Crystal record: Bi2In2Sb2Te9 (Cm)

The starting structure is that of Bi2Te3 (R-3m), with 1/3 of the Bi replaced by Sb and 1/3 of the Bi replaced by In in one ordered arrangement.

Our DFT code relaxed the cell in r2SCAN+D3(BJ), with our DFT code's soft PAW datasets, plane waves to 500 eV, Gaussian smearing of 0.1 eV. That geometry also served for the hybrid HSE06+D3(BJ) (our DFT code). A copy was also relaxed with rVV10 (our DFT code).

Computing times, on virtual CPUs of a shared Intel Xeon server
Method | k-points | One run
r2SCAN+D3(BJ) (our DFT code) | 7×7×7 | 3.9 min on 16 CPUs
r2SCAN+D3(BJ) (VASP) | 7×7×7 | not given
rVV10 (our DFT code) | 7×7×7 | 6.3 min on 16 CPUs
r2SCAN (our DFT code) | 7×7×7 | 7.8 min on 4 CPUs
MS1 (VASP) | 7×7×7 | not given
HSE06+D3(BJ) (our DFT code) | 4×4×4 | 5 min on 12 CPUs
One run is the wall time to compute the 15-atom cell from scratch, at fixed geometry with those k-points, plus any analysis of its bands, orbitals and charges, which differs between methods. Semilocal runs correct the energies, forces and stresses of HSE06+D3(BJ) (our DFT code) for a coarse k-mesh, and a single run's time leaves them out.

Spin-orbit coupling is left out of the properties listed below, though the crystal holds Bi, Sb and Te. The HSE06+D3(BJ) k-mesh is coarse, which can put its gap about 0.05 eV off. The density of states is a broadened average over interpolated bands, and can be 20% or more from the value at the Fermi level itself.

Band gap (eV): r2SCAN+D3(BJ) gives 0.22, HSE06+D3(BJ) gives 0.36, rVV10 gives 0.00
Formation energy (eV/atom): r2SCAN+D3(BJ) gives −0.257, rVV10 gives −0.188
Volume per atom (Å³): r2SCAN+D3(BJ) gives 33.07, rVV10 gives 34.31
Density of states within 0.4 eV of E_F (states/eV per atom): rVV10 gives 0.31

data_Bi2In2Sb2Te9
_symmetry_space_group_name_H-M 'Cm'
_symmetry_Int_Tables_number 8
_cell_length_a 20.853
_cell_length_b 4.306
_cell_length_c 14.223
_cell_angle_alpha 90
_cell_angle_beta 129.02
_cell_angle_gamma 90
loop_
_atom_site_label
_atom_site_fract_x
_atom_site_fract_y
_atom_site_fract_z
In1 0.8626 0 0.5355
In2 0.1357 0 0.4655
Sb1 0.4702 0 0.1348
Sb2 0.8036 0 0.798
Te1 0.9561 0 0.2655
Te2 0.9982 0 0.0018
Te3 0.7169 0 0.0698
Te4 0.6258 0 0.5948
Te5 0.6676 0 0.3441
Te6 0.3776 0 0.4122
Te7 0.2871 0 0.9268
Te8 0.3295 0 0.6563
Te9 0.0425 0 0.7293
Bi1 0.197 0 0.2003
Bi2 0.5297 0 0.8655